Ba3CaTi4O10 (I4/mmm)

This crystal was derived from Ba2Ti2O5 (P4/mmm) by replacing 25% of the Ba by Eu in an ordered pattern, then replacing Eu by Ca.

How was it computed?
Structure relaxed by PBEsol in our DFT code. Also run on that structure: r2SCAN+SOC (VASP). Relaxed separately: the hybrid HSE06 (our DFT code).

Computing times, on virtual CPUs of a shared AMD EPYC server
Method | k-points | One run
PBEsol (our DFT code) | 6×6×6 | 97 s on 1 CPU
r2SCAN (our DFT code) | 6×6×6 | 2.5 min on 1 CPU
rMS-RPBEl (VASP) | 6×6×6 | not given
r2SCAN+SOC (VASP) | 6×6×6 | not given
HSE06 (our DFT code) | 6×6×6 | 73 s on 16 CPUs
HISS (our DFT code) | 6×6×6 | 88 s on 16 CPUs
PBEsol+DMFT (w2dynamics) | 6×6×6 | not given
One run is the wall time to compute the 18-atom cell from scratch, at fixed geometry with those k-points, plus any analysis of its bands, orbitals and charges, which differs between methods. DMFT's k-points and times are for primitive cells, which can have fewer atoms, and one run covers its bands and all the iterations of its loop.

HSE06 tends to make a metal's bands too wide and its moments too large, so a GGA is often nearer to measurement. The spins were started parallel, and another order may lie lower.

Where are the atoms?
The crystal is tetragonal (I4/mmm). Its primitive cell in extended XYZ format, in Å:
18
Lattice="-3.923 3.923 0 -3.923 -3.923 0 3.923 0 7.9955" pbc="T T T"
O -1.962 -1.962 0
O -1.962 1.962 0
O -3.923 -1.98 2.027
O -3.923 1.98 2.027
O 0 1.98 5.969
O 0 -1.98 5.969
O -5.903 0 2.027
O -1.943 0 2.027
O 1.98 0 5.969
O -1.98 0 5.969
Ti -1.962 -1.962 1.91
Ti -1.962 1.962 1.91
Ti -1.962 -1.962 6.085
Ti -1.962 1.962 6.085
Ca 0 0 0
Ba -3.923 0 0
Ba 0 0 3.996
Ba -3.923 0 3.999

What does the calculation predict?
Formation energy (eV/atom): PBEsol gives −2.955, HSE06 gives −2.931
Spin moment per atom (μB): PBEsol gives 0.02, HSE06 gives 0.02, r2SCAN+SOC gives 0.04
Volume per atom (Å³): PBEsol gives 13.67, HSE06 gives 13.87
Bulk modulus (GPa): PBEsol gives 134

It has no band gap in PBEsol, and the states at the Fermi level are mainly Ti d. It has none in HSE06 or HISS either. Dynamical mean-field theory (PBEsol+DMFT in w2dynamics; U = 4.6 eV and J = 0.57 eV on Ti d; a static U of 8 eV on O p) describes the paramagnet at 600 K. Such results depend on U and J, and some true Mott insulators stay metals. The paramagnet is a Fermi liquid. It has a mass enhancement of 1.3 and no large unscreened d moment.

What is known of its stability?
At 0 K, PBEsol finds it unstable, with imaginary vibration at the zone centre (down to 111i cm⁻¹).